Relaxed structures: MgZnSi2N4

A uniaxial stress strained MgZnSi2N4 along [100]. Positive strain is tensile. Indices refer to the conventional cell of the ordered crystal (P21). The atoms and the rest of the lattice relaxed, so that the only stress is the imposed one.

MgZnSi2N4 (P21), -0.8% uniaxial strain along [100], relaxed in PBEsol (VASP):
{"group": "P2_1", "cell": {"a": 5.211, "b": 5.025, "c": 6.368, "beta": 90.04}, "sites": [["Mg", "2a", 0.0836, 0.4999, 0.1274], ["N", "2a", 0.0578, 0.8521, 0.5949], ["N", "2a", 0.1046, 0.9177, 0.1532], ["N", "2a", 0.3941, 0.4085, 0.6517], ["N", "2a", 0.4532, 0.3525, 0.099], ["Si", "2a", 0.0716, 0.5066, 0.6241], ["Si", "2a", 0.4267, 0.0064, 0.1263], ["Zn", "2a", 0.4173, 0.0042, 0.6224]]}

MgZnSi2N4 (P21), +0.8% uniaxial strain along [100], relaxed in PBEsol (VASP):
{"group": "P2_1", "cell": {"a": 5.295, "b": 5.017, "c": 6.328, "beta": 90.03}, "sites": [["Mg", "2a", 0.0863, 0.4989, 0.1266], ["N", "2a", 0.0592, 0.8529, 0.5955], ["N", "2a", 0.1081, 0.9181, 0.1531], ["N", "2a", 0.3907, 0.409, 0.6519], ["N", "2a", 0.4519, 0.3531, 0.0995], ["Si", "2a", 0.0712, 0.5065, 0.6246], ["Si", "2a", 0.4271, 0.0062, 0.1267], ["Zn", "2a", 0.4153, 0.0035, 0.6218]]}

MgZnSi2N4 (P21), +1.6% uniaxial strain along [100], relaxed in PBEsol (VASP):
{"group": "P2_1", "cell": {"a": 5.337, "b": 5.012, "c": 6.309, "beta": 90.03}, "sites": [["Mg", "2a", 0.0876, 0.4982, 0.1261], ["N", "2a", 0.0598, 0.8532, 0.5958], ["N", "2a", 0.1098, 0.9183, 0.1531], ["N", "2a", 0.3891, 0.4092, 0.652], ["N", "2a", 0.4514, 0.3534, 0.0998], ["Si", "2a", 0.0709, 0.5064, 0.6248], ["Si", "2a", 0.4273, 0.006, 0.1269], ["Zn", "2a", 0.4144, 0.0032, 0.6216]]}

MgZnSi2N4 (P21), +1.6% uniaxial strain along [100], other dimensions held, relaxed in PBEsol (VASP):
{"group": "P2_1", "cell": {"a": 5.337, "b": 5.021, "c": 6.348, "beta": 90.03}, "sites": [["Mg", "2a", 0.0871, 0.498, 0.1263], ["N", "2a", 0.0592, 0.8531, 0.5953], ["N", "2a", 0.1094, 0.9188, 0.1536], ["N", "2a", 0.3894, 0.4094, 0.6523], ["N", "2a", 0.452, 0.3533, 0.0994], ["Si", "2a", 0.0708, 0.5064, 0.6247], ["Si", "2a", 0.4275, 0.006, 0.1268], ["Zn", "2a", 0.4146, 0.003, 0.6217]]}
